Computed properties of MgZn5GaAl3O12 (Cm)

MgZn5GaAl3O12 was modelled from Zn6GaAl3O12 (Cm; itself made from Zn3InGaO6 by substitution) by replacing 16.7% of the Zn by Mg in an ordered pattern.

The geometry is from PBE (420 eV cutoff) under symmetry constraints. Single-point runs followed with r2SCAN+D3(BJ)-ATM. Values from the machine-learned potential MACE-MPA-0 follow a separate relaxation.

Computing times, on virtual CPUs of a shared Intel Xeon (Granite Rapids) server
Method | k-points | One run
PBE | 7×4×7 | 2.6 min on 4 CPUs
r2SCAN+D3(BJ)-ATM | 7×4×7 | 8.9 min on 6 CPUs
MACE-MPA-0 | n/a | 1.1 s on 1 CPU
One run is the wall time to compute the 22-atom cell from scratch, at fixed geometry with those k-points, plus any analysis of its bands, orbitals and charges, which differs between methods.

The crystal is monoclinic (Cm). Its primitive cell in extended XYZ format, in Å:
22
Lattice="0 3.1696 0 5.4767 0 0.0017 -0.9171 -1.5848 -13.9627" pbc="T T T"
O 1.812 0 -10.403
O 0.003 0 -3.673
O 0.003 0 -7.713
O 1.884 0 -5.69
O 1.826 0 -0.972
O -0.001 0 -13.098
O 4.574 1.585 -10.41
O 2.726 1.585 -3.734
O 2.727 1.585 -7.644
O 4.513 1.585 -5.689
O 4.559 1.585 -0.97
O 2.732 1.585 -13.11
Al 0.004 0 -0.068
Al 2.73 1.585 -5.691
Al 2.732 1.585 -0.059
Mg -0.012 0 -11.103
Zn 1.839 0 -2.969
Zn 1.845 0 -8.415
Zn 2.743 1.585 -11.113
Zn 4.546 1.585 -2.969
Zn 4.543 1.585 -8.42
Ga 0.009 0 -5.695

Property | PBE | MACE-MPA-0 | r2SCAN+D3(BJ)-ATM
Band gap (eV) | 1.75 | n/a | 2.28
Formation energy (eV/atom) | −2.031 | −2.197 | n/a
Volume per atom (Å³) | 11.02 | 11.07 | n/a
Bulk modulus (GPa) | n/a | 159 | n/a

In PBE the gap is direct; the valence edge is mainly O p and Zn d; the conduction edge is mainly Zn s and O s.

At 0 K, MACE-MPA-0 finds no imaginary vibration at the zone centre.